LiRu2CuO6 (R32)

This crystal was derived from LiOs2CuO6 (R32; itself made from LiOsO3 by substitution) by replacing Os by Ru.

Method
We optimised the atoms and lattice with plane-wave PBE in VASP, keeping the symmetry. For comparison we relaxed it with the machine-learned potential MACE-MPA-0.

Computing times, on virtual CPUs of a shared server
Method | k-points | One run
PBE (VASP) | 7×7×7 | 82 s on 2 CPUs
MACE-MPA-0 | n/a | under 1 s on 1 CPU
One run is the wall time to compute the 10-atom cell from scratch, at fixed geometry with those k-points, plus any analysis of its bands, orbitals and charges, which differs between methods.

The density of states is a broadened average over interpolated bands, and can be 20% or more from the value at the Fermi level itself.

Properties
Property | PBE | MACE-MPA-0
Formation energy (eV/atom) | −1.042 | n/a
Volume per atom (Å³) | 10.17 | 10.22
Bulk modulus (GPa) | n/a | 181
Density of states at E_F (states/eV per atom) | 0.73 | n/a

It has no band gap in PBE, and the states at the Fermi level are mainly Ru d and O p.

Stability
At 0 K, MACE-MPA-0 finds it unstable, with imaginary vibration at the zone centre (down to 190i cm⁻¹).

Structure
The crystal is trigonal, R32 (No. 155, hexagonal axes), with a = 5.133 Å, c = 13.366 Å. Its sites are Li 3b (0, 0, 1/2); O 9e (0, 0.3723, 1/2), 9d (0, 0.6294, 0); Cu 3a (0, 0, 0); Ru 6c (0, 0, 0.2473).